Relaxed structures: Hf2Zr3C2N3

Films of Hf2Zr3C2N3 with (110) faces were cut to different thicknesses. Each has the bulk's composition, and bare surfaces. Indices refer to the conventional cell of the ordered crystal (I4/mmm). The in-plane lattice was held at the bulk's, and all atoms relaxed.

Hf2Zr3C2N3 (I4/mmm), relaxed in PBEsol:
{"group": "I4/mmm", "cell": {"a": 3.236, "c": 22.894}, "sites": [["C", "4e", 0, 0, 0.1004], ["Hf", "4e", 0, 0, 0.4001], ["N", "2b", 0, 0, 0.5], ["N", "4e", 0, 0, 0.3006], ["Zr", "2a", 0, 0, 0], ["Zr", "4e", 0, 0, 0.1998]]}

The (110) surface of Hf2Zr3C2N3 (I4/mmm), 4.6 Å film, relaxed in r2SCAN:
20
Lattice="4.6082 0 0 -2.3041 11.5289 0 0 0 15.288" pbc="T T F"
N 0 0 6.509
C 2.304 2.319 6.469
N 0 4.587 6.522
N 2.304 6.942 6.522
C 0 9.21 6.469
Zr 2.304 0 6.565
Hf 0 2.293 6.582
Zr 2.304 4.585 6.575
Zr 0 6.944 6.575
Hf 2.304 9.236 6.582
Zr 0 0 8.723
Hf 2.304 2.293 8.705
Zr 0 4.585 8.713
Zr 2.304 6.944 8.713
Hf 0 9.236 8.705
N 2.304 0 8.778
C 0 2.319 8.819
N 2.304 4.587 8.766
N 0 6.942 8.766
C 2.304 9.21 8.819

The (110) surface of Hf2Zr3C2N3 (I4/mmm), 4.6 Å film, relaxed in PBEsol:
20
Lattice="4.5757 0 0 -2.2878 11.4467 0 0 0 15.288" pbc="T T F"
N 0 0 6.502
C 2.288 2.301 6.476
N 0 4.556 6.506
N 2.288 6.891 6.506
C 0 9.145 6.476
Zr 2.288 0 6.578
Hf 0 2.28 6.586
Zr 2.288 4.562 6.59
Zr 0 6.885 6.59
Hf 2.288 9.167 6.586
Zr 0 0 8.71
Hf 2.288 2.28 8.702
Zr 0 4.562 8.698
Zr 2.288 6.885 8.698
Hf 0 9.167 8.702
N 2.288 0 8.786
C 0 2.301 8.812
N 2.288 4.556 8.782
N 0 6.891 8.782
C 2.288 9.145 8.812

The (110) surface of Hf2Zr3C2N3 (I4/mmm), 6.9 Å film, relaxed in r2SCAN:
30
Lattice="4.6082 0 0 -2.3041 11.5289 0 0 0 17.5759" pbc="T T F"
N 0 0 6.483
C 2.304 2.325 6.451
N 0 4.576 6.461
N 2.304 6.953 6.461
C 0 9.204 6.451
Zr 2.304 0 6.593
Hf 0 2.311 6.584
Zr 2.304 4.591 6.612
Zr 0 6.938 6.612
Hf 2.304 9.218 6.584
Zr 0 0 8.788
N 2.304 0 8.788
C 0 2.307 8.788
Hf 2.304 2.309 8.788
Zr 0 4.624 8.788
N 2.304 4.581 8.788
N 0 6.948 8.788
Zr 2.304 6.905 8.788
Hf 0 9.22 8.788
C 2.304 9.222 8.788
Zr 2.304 0 10.983
Hf 0 2.311 10.991
Zr 2.304 4.591 10.963
Zr 0 6.938 10.963
Hf 2.304 9.218 10.991
N 0 0 11.093
C 2.304 2.325 11.125
N 0 4.576 11.115
N 2.304 6.953 11.115
C 0 9.204 11.125

The (110) surface of Hf2Zr3C2N3 (I4/mmm), 6.9 Å film, relaxed in PBEsol:
30
Lattice="4.5757 0 0 -2.2878 11.4467 0 0 0 17.5759" pbc="T T F"
N 0 0 6.489
C 2.288 2.308 6.466
N 0 4.548 6.474
N 2.288 6.899 6.474
C 0 9.139 6.466
Zr 2.288 0 6.611
Hf 0 2.291 6.596
Zr 2.288 4.566 6.629
Zr 0 6.881 6.629
Hf 2.288 9.155 6.596
Zr 0 0 8.788
N 2.288 0 8.788
C 0 2.29 8.788
Hf 2.288 2.292 8.788
Zr 0 4.59 8.788
N 2.288 4.551 8.788
N 0 6.896 8.788
Zr 2.288 6.856 8.788
Hf 0 9.155 8.788
C 2.288 9.157 8.788
Zr 2.288 4.566 10.947
Zr 0 6.881 10.947
Zr 2.288 0 10.965
Hf 0 2.291 10.979
Hf 2.288 9.155 10.979
N 0 0 11.087
C 2.288 2.308 11.11
N 0 4.548 11.102
N 2.288 6.899 11.102
C 0 9.139 11.11

The (110) surface of Hf2Zr3C2N3 (I4/mmm), 9.2 Å film, relaxed in r2SCAN:
40
Lattice="4.6082 0 0 -2.3041 11.5289 0 0 0 19.8638" pbc="T T F"
C 2.304 2.324 6.433
C 0 9.205 6.433
N 0 0 6.502
N 0 4.602 6.511
N 2.304 6.926 6.511
Zr 2.304 0 6.571
Hf 0 2.288 6.58
Zr 2.304 4.58 6.581
Zr 0 6.949 6.581
Hf 2.304 9.241 6.58
N 2.304 0 8.692
C 0 2.305 8.724
N 2.304 4.59 8.679
N 0 6.939 8.679
C 2.304 9.224 8.724
Zr 0 0 8.84
Hf 2.304 2.3 8.82
Zr 0 4.599 8.843
Zr 2.304 6.93 8.843
Hf 0 9.229 8.82
Zr 2.304 0 11.024
Hf 0 2.3 11.044
Zr 2.304 4.599 11.02
Zr 0 6.93 11.02
Hf 2.304 9.229 11.044
C 2.304 2.305 11.14
C 0 9.224 11.14
N 0 0 11.172
N 0 4.59 11.184
N 2.304 6.939 11.184
Zr 0 0 13.293
Hf 2.304 2.288 13.284
Zr 0 4.58 13.283
Zr 2.304 6.949 13.283
Hf 0 9.241 13.284
N 2.304 0 13.362
C 0 2.324 13.431
N 2.304 4.602 13.353
N 0 6.926 13.353
C 2.304 9.205 13.431

The (110) surface of Hf2Zr3C2N3 (I4/mmm), 9.2 Å film, relaxed in PBEsol:
40
Lattice="4.5757 0 0 -2.2878 11.4467 0 0 0 19.8638" pbc="T T F"
N 0 0 6.514
C 2.288 2.306 6.46
N 0 4.569 6.527
N 2.288 6.878 6.527
C 0 9.14 6.46
Zr 2.288 0 6.599
Hf 0 2.273 6.599
Zr 2.288 4.558 6.612
Zr 0 6.889 6.612
Hf 2.288 9.173 6.599
N 2.288 0 8.716
C 0 2.288 8.74
N 2.288 4.559 8.709
N 0 6.888 8.709
C 2.288 9.159 8.74
Zr 0 0 8.844
Hf 2.288 2.282 8.822
Zr 0 4.568 8.846
Zr 2.288 6.878 8.846
Hf 0 9.164 8.822
Zr 2.288 0 11.02
Hf 0 2.282 11.042
Zr 2.288 4.568 11.018
Zr 0 6.878 11.018
Hf 2.288 9.164 11.042
N 0 0 11.148
C 2.288 2.288 11.123
C 0 9.159 11.123
N 0 4.559 11.155
N 2.288 6.888 11.155
Zr 0 0 13.265
N 2.288 0 13.35
Hf 2.288 2.273 13.265
Zr 0 4.558 13.252
N 2.288 4.569 13.336
N 0 6.878 13.336
Zr 2.288 6.889 13.252
Hf 0 9.173 13.265
C 0 2.306 13.404
C 2.288 9.14 13.404
